Relaxed structures: TaC

In TaC, a fraction x of the C atoms was replaced by P. Every composition used one cell of 8 atoms with 4 of these sites, and the atoms and the lattice relaxed.

Ta2CP (P4/mmm), relaxed in LDA (GPAW):
{"group": "P4/mmm", "cell": {"a": 3.341, "c": 4.717}, "sites": [["C", "1d", 0.5, 0.5, 0.5], ["P", "1a", 0, 0, 0], ["Ta", "1b", 0, 0, 0.5], ["Ta", "1c", 0.5, 0.5, 0]]}

TaP (Fm-3m), relaxed in LDA (GPAW):
{"group": "Fm-3m", "cell": {"a": 4.984}, "sites": [["P", "4a", 0, 0, 0], ["Ta", "4b", 0, 0, 0.5]]}
